Relaxed structures: GeTaCSn

In GeTaCSn, every Ge atom was replaced by Ti, Hf or Pb. Each began in the structure of GeTaCSn, and the atoms and the lattice relaxed within its symmetry.

PbTaCSn (P3m1), unstable to distortion according to a learned potential, relaxed in PBEsol (GPAW):
{"group": "P3m1", "cell": {"a": 3.331, "c": 17.289}, "sites": [["C", "1a", 0, 0, 0.2225], ["C", "1c", "2/3", "1/3", 0.0417], ["Pb", "1b", "1/3", "2/3", 0.8287], ["Pb", "1c", "2/3", "1/3", 0.4832], ["Sn", "1c", "2/3", "1/3", 0.173], ["Sn", "1c", "2/3", "1/3", 0.6648], ["Ta", "1a", 0, 0, 0.3388], ["Ta", "1b", "1/3", "2/3", 0.9994]]}

PbTaCSn (P3m1), held on the lattice of GeTaCSn, relaxed in PBEsol (GPAW):
{"group": "P3m1", "cell": {"a": 3.273, "c": 15.871}, "sites": [["C", "1a", 0, 0, 0.2227], ["C", "1c", "2/3", "1/3", 0.0386], ["Pb", "1b", "1/3", "2/3", 0.8202], ["Pb", "1c", "2/3", "1/3", 0.4901], ["Sn", "1c", "2/3", "1/3", 0.1733], ["Sn", "1c", "2/3", "1/3", 0.6676], ["Ta", "1a", 0, 0, 0.3469], ["Ta", "1b", "1/3", "2/3", 0.9925]]}
